Relaxed structures: ZrSi4GeN8

Biaxial strain was applied to ZrSi4GeN8 in the (001) plane. Positive strain is tensile. The atoms and the rest of the lattice relaxed, so that the only stress is the imposed one.

ZrSi4GeN8 (I-4), -1.6% biaxial strain in the (001) plane, relaxed in r2SCAN (VASP):
{"group": "I-4", "cell": {"a": 6.644, "c": 6.772}, "sites": [["Ge", "2a", 0, 0, 0], ["N", "8g", 0.0391, 0.2335, 0.8448], ["N", "8g", 0.0426, 0.2545, 0.4183], ["Si", "8g", 0.1065, 0.7525, 0.6262], ["Zr", "2c", 0, 0.5, 0.25]]}

ZrSi4GeN8 (I-4), -1.6% biaxial strain in the (001) plane, relaxed in PBE (VASP):
{"group": "I-4", "cell": {"a": 6.68, "c": 6.845}, "sites": [["Ge", "2a", 0, 0, 0], ["N", "8g", 0.0393, 0.2334, 0.8439], ["N", "8g", 0.0426, 0.2556, 0.4184], ["Si", "8g", 0.1062, 0.7524, 0.626], ["Zr", "2c", 0, 0.5, 0.25]]}

ZrSi4GeN8 (I-4), -0.8% biaxial strain in the (001) plane, relaxed in r2SCAN (VASP):
{"group": "I-4", "cell": {"a": 6.698, "c": 6.686}, "sites": [["Ge", "2a", 0, 0, 0], ["N", "8g", 0.0395, 0.2349, 0.8468], ["N", "8g", 0.0429, 0.2531, 0.4164], ["Si", "8g", 0.1068, 0.7526, 0.6261], ["Zr", "2c", 0, 0.5, 0.25]]}

ZrSi4GeN8 (I-4), -0.8% biaxial strain in the (001) plane, relaxed in PBE (VASP):
{"group": "I-4", "cell": {"a": 6.734, "c": 6.761}, "sites": [["Ge", "2a", 0, 0, 0], ["N", "8g", 0.0396, 0.2347, 0.8458], ["N", "8g", 0.0429, 0.2542, 0.4166], ["Si", "8g", 0.1066, 0.7525, 0.626], ["Zr", "2c", 0, 0.5, 0.25]]}

ZrSi4GeN8 (I-4), +0.8% biaxial strain in the (001) plane, relaxed in r2SCAN (VASP):
{"group": "I-4", "cell": {"a": 6.806, "c": 6.51}, "sites": [["Ge", "2a", 0, 0, 0], ["N", "8g", 0.0401, 0.2382, 0.8514], ["N", "8g", 0.0436, 0.25, 0.4121], ["Si", "8g", 0.107, 0.7529, 0.626], ["Zr", "2c", 0, 0.5, 0.25]]}

ZrSi4GeN8 (I-4), +0.8% biaxial strain in the (001) plane, relaxed in PBE (VASP):
{"group": "I-4", "cell": {"a": 6.843, "c": 6.589}, "sites": [["Ge", "2a", 0, 0, 0], ["N", "8g", 0.0404, 0.2377, 0.8499], ["N", "8g", 0.0436, 0.2514, 0.4126], ["Si", "8g", 0.107, 0.7529, 0.6259], ["Zr", "2c", 0, 0.5, 0.25]]}

ZrSi4GeN8 (I-4), +1.6% biaxial strain in the (001) plane, relaxed in r2SCAN (VASP):
{"group": "I-4", "cell": {"a": 6.86, "c": 6.422}, "sites": [["Ge", "2a", 0, 0, 0], ["N", "8g", 0.0405, 0.24, 0.8539], ["N", "8g", 0.0439, 0.2484, 0.4097], ["Si", "8g", 0.107, 0.7531, 0.626], ["Zr", "2c", 0, 0.5, 0.25]]}

ZrSi4GeN8 (I-4), +1.6% biaxial strain in the (001) plane, relaxed in PBE (VASP):
{"group": "I-4", "cell": {"a": 6.897, "c": 6.501}, "sites": [["Ge", "2a", 0, 0, 0], ["N", "8g", 0.0407, 0.2394, 0.8523], ["N", "8g", 0.044, 0.2499, 0.4104], ["Si", "8g", 0.107, 0.7531, 0.6258], ["Zr", "2c", 0, 0.5, 0.25]]}

ZrSi4GeN8 (I-4), +1.6% biaxial strain in the (001) plane, other dimensions held, relaxed in r2SCAN (VASP):
{"group": "I-4", "cell": {"a": 6.86, "c": 6.599}, "sites": [["Ge", "2a", 0, 0, 0], ["N", "8g", 0.0413, 0.2361, 0.8486], ["N", "8g", 0.0447, 0.2523, 0.4144], ["Si", "8g", 0.1075, 0.7533, 0.6257], ["Zr", "2c", 0, 0.5, 0.25]]}

ZrSi4GeN8 (I-4), +1.6% biaxial strain in the (001) plane, other dimensions held, relaxed in PBE (VASP):
{"group": "I-4", "cell": {"a": 6.897, "c": 6.68}, "sites": [["Ge", "2a", 0, 0, 0], ["N", "8g", 0.0416, 0.2357, 0.8471], ["N", "8g", 0.0448, 0.2537, 0.4149], ["Si", "8g", 0.1075, 0.7532, 0.6256], ["Zr", "2c", 0, 0.5, 0.25]]}
